Relaxed structures: ZnS

In ZnS, every S atom was replaced by Se or Te. Each began in the structure of ZnS, and the atoms and the lattice relaxed within its symmetry.

ZnS (P63mc), relaxed in RPBE (GPAW):
{"group": "P6_3mc", "cell": {"a": 3.897, "c": 12.744}, "sites": [["S", "2a", 0, 0, 0.1873], ["S", "2b", "1/3", "2/3", 0.4376], ["Zn", "2a", 0, 0, 0], ["Zn", "2b", "1/3", "2/3", 0.25]]}

ZnSe (P63mc), relaxed in RPBE (GPAW):
{"group": "P6_3mc", "cell": {"a": 4.104, "c": 13.432}, "sites": [["Se", "2a", 0, 0, 0.1872], ["Se", "2b", "1/3", "2/3", 0.4376], ["Zn", "2a", 0, 0, 0.0001], ["Zn", "2b", "1/3", "2/3", 0.25]]}

ZnSe (P63mc), relaxed in PBE (CP2K):
{"group": "P6_3mc", "cell": {"a": 4.062, "c": 13.319}, "sites": [["Se", "2a", 0, 0, 0.1871], ["Se", "2b", "1/3", "2/3", 0.4374], ["Zn", "2a", 0, 0, 0.0005], ["Zn", "2b", "1/3", "2/3", 0.25]]}

ZnTe (P63mc), relaxed in RPBE (GPAW):
{"group": "P6_3mc", "cell": {"a": 4.418, "c": 14.471}, "sites": [["Te", "2a", 0, 0, 0.1872], ["Te", "2b", "1/3", "2/3", 0.4376], ["Zn", "2a", 0, 0, 0.0003], ["Zn", "2b", "1/3", "2/3", 0.2499]]}

ZnTe (P63mc), relaxed in PBE (CP2K):
{"group": "P6_3mc", "cell": {"a": 4.381, "c": 14.361}, "sites": [["Te", "2a", 0, 0, 0.1871], ["Te", "2b", "1/3", "2/3", 0.4374], ["Zn", "2a", 0, 0, 0.0009], ["Zn", "2b", "1/3", "2/3", 0.2496]]}

ZnSe (P63mc), held on the lattice of ZnS, relaxed in RPBE (GPAW):
{"group": "P6_3mc", "cell": {"a": 3.897, "c": 12.746}, "sites": [["Se", "2a", 0, 0, 0.1872], ["Se", "2b", "1/3", "2/3", 0.4376], ["Zn", "2a", 0, 0, 0.0002], ["Zn", "2b", "1/3", "2/3", 0.25]]}
